Relaxed structures: CoPtNi2Si4

The amount of Zn in CoPtNi2Si4 was varied, by putting it in place of one Si atom (next to 2 Co, 3 Ni, 1 Pt and 2 Si) in cells of 32 and 16 atoms. In each cell the atoms and the lattice relaxed.

CoPtNi2Si4 (P21/m), relaxed in PBEsol (VASP):
{"group": "P2_1/m", "cell": {"a": 7.749, "b": 3.351, "c": 7.774, "beta": 95.73}, "sites": [["Co", "2e", 0.3524, 0.25, 0.154], ["Ni", "2e", 0.1629, 0.25, 0.8555], ["Ni", "2e", 0.3441, 0.75, 0.6597], ["Pt", "2e", 0.1541, 0.75, 0.3431], ["Si", "2e", 0.053, 0.25, 0.1215], ["Si", "2e", 0.1404, 0.25, 0.5639], ["Si", "2e", 0.3765, 0.75, 0.9571], ["Si", "2e", 0.4597, 0.75, 0.357]]}

CoPtNi2Si4 (P21/m), relaxed in r2SCAN (VASP):
{"group": "P2_1/m", "cell": {"a": 7.783, "b": 3.356, "c": 7.801, "beta": 96.0}, "sites": [["Co", "2e", 0.3522, 0.25, 0.1524], ["Ni", "2e", 0.1616, 0.25, 0.8557], ["Ni", "2e", 0.3464, 0.75, 0.6599], ["Pt", "2e", 0.1537, 0.75, 0.3442], ["Si", "2e", 0.054, 0.25, 0.1206], ["Si", "2e", 0.1405, 0.25, 0.5647], ["Si", "2e", 0.3783, 0.75, 0.9567], ["Si", "2e", 0.4582, 0.75, 0.3582]]}

Zn substituting for Si (next to 2 Co, 3 Ni, 1 Pt and 2 Si) in CoPtNi2Si4 (P21/m), 6.25% Zn, relaxed in PBEsol (VASP):
32
Lattice="0 -6.5513 0 7.8502 0 -0.0925 -0.719 3.2757 7.8406" pbc="T T T"
Si 4.838 -5.752 0.316
Si 4.838 -2.437 0.316
Si 0.358 -5.727 0.935
Si 0.358 -2.462 0.935
Ni 6.46 -4.095 1.033
Ni 6.507 -0.819 1.046
Co 2.642 -5.859 1.138
Co 2.642 -2.33 1.138
Ni 4.983 -2.318 2.6
Ni 4.983 0.68 2.6
Pt 0.908 -4.095 2.682
Pt 0.965 -0.819 2.703
Zn 3.391 -4.095 2.759
Si 3.318 -0.819 2.839
Si 6.392 -4.095 3.266
Si 6.522 -0.819 3.362
Si 0.684 -2.472 4.429
Si 0.684 0.834 4.429
Si 3.796 -2.454 4.954
Si 3.796 0.816 4.954
Ni 2.211 -4.095 5.149
Pt 6.167 -2.5 5.07
Pt 6.167 0.863 5.07
Ni 2.224 -0.819 5.189
Co 4.456 -0.819 6.596
Co 4.469 2.457 6.56
Ni 0.637 -2.415 6.684
Ni 0.637 0.777 6.684
Si 6.749 -0.819 6.788
Si 6.793 2.457 6.83
Si 2.27 2.457 7.382
Si 2.254 -0.819 7.535

Zn substituting for Si (next to 2 Co, 3 Ni, 1 Pt and 2 Si) in CoPtNi2Si4 (P21/m), 6.25% Zn, relaxed in r2SCAN (VASP):
32
Lattice="0 -6.5885 0 7.8679 0 -0.1133 -0.7413 3.2943 7.8497" pbc="T T T"
Si 4.838 -5.783 0.302
Si 4.838 -2.453 0.302
Si 0.359 -5.759 0.93
Si 0.359 -2.477 0.93
Ni 6.485 -4.118 1.016
Ni 6.526 -0.824 1.026
Co 2.646 -5.886 1.12
Co 2.646 -2.35 1.12
Ni 4.974 -2.326 2.588
Ni 4.974 0.679 2.588
Pt 0.89 -4.118 2.697
Pt 0.957 -0.824 2.708
Zn 3.384 -4.118 2.75
Si 3.312 -0.824 2.834
Si 6.386 -4.118 3.252
Si 6.526 -0.824 3.343
Si 0.677 -2.485 4.435
Si 0.677 0.838 4.435
Si 3.796 -2.465 4.946
Si 3.796 0.818 4.946
Pt 6.17 -2.509 5.051
Pt 6.17 0.862 5.051
Ni 2.218 -4.118 5.151
Ni 2.229 -0.824 5.186
Co 4.451 -0.824 6.603
Co 4.462 2.471 6.563
Ni 0.613 -2.434 6.691
Ni 0.613 0.787 6.691
Si 6.748 -0.824 6.784
Si 6.784 2.471 6.821
Si 2.271 2.471 7.389
Si 2.252 -0.824 7.533

Zn substituting for Si (next to 2 Co, 3 Ni, 1 Pt and 2 Si) in CoPtNi2Si4 (P21/m), 12.5% Zn, relaxed in PBEsol (VASP):
16
Lattice="0 -3.2184 0 -7.9329 0 0.1034 0.7366 0 -7.9183" pbc="T T T"
Si -2.336 -2.414 -7.472
Si -6.821 -2.414 -6.881
Ni -0.638 -0.805 -6.789
Co -4.546 -2.414 -6.707
Ni -2.079 -2.414 -5.209
Pt -6.27 -0.805 -5.092
Zn -3.808 -0.805 -4.94
Si -0.642 -0.805 -4.499
Si -6.513 -2.414 -3.333
Si -3.356 -2.414 -2.839
Pt -0.973 -2.414 -2.709
Ni -4.974 -0.805 -2.56
Co -2.707 -0.805 -1.176
Ni -6.591 -2.414 -1.076
Si -0.392 -0.805 -0.942
Si -4.926 -0.805 -0.294

Zn substituting for Si (next to 2 Co, 3 Ni, 1 Pt and 2 Si) in CoPtNi2Si4 (P21/m), 12.5% Zn, relaxed in r2SCAN (VASP):
16
Lattice="0 -3.2451 0 -7.945 0 0.1305 0.7647 0 -7.9214" pbc="T T T"
Si -2.319 -2.434 -7.47
Si -6.803 -2.434 -6.863
Ni -0.601 -0.811 -6.789
Co -4.525 -2.434 -6.707
Ni -2.076 -2.434 -5.204
Pt -6.277 -0.811 -5.059
Zn -3.805 -0.811 -4.929
Si -0.641 -0.811 -4.498
Si -6.509 -2.434 -3.309
Si -3.35 -2.434 -2.824
Pt -0.962 -2.434 -2.714
Ni -4.962 -0.811 -2.544
Co -2.704 -0.811 -1.156
Ni -6.605 -2.434 -1.052
Si -0.386 -0.811 -0.938
Si -4.918 -0.811 -0.272
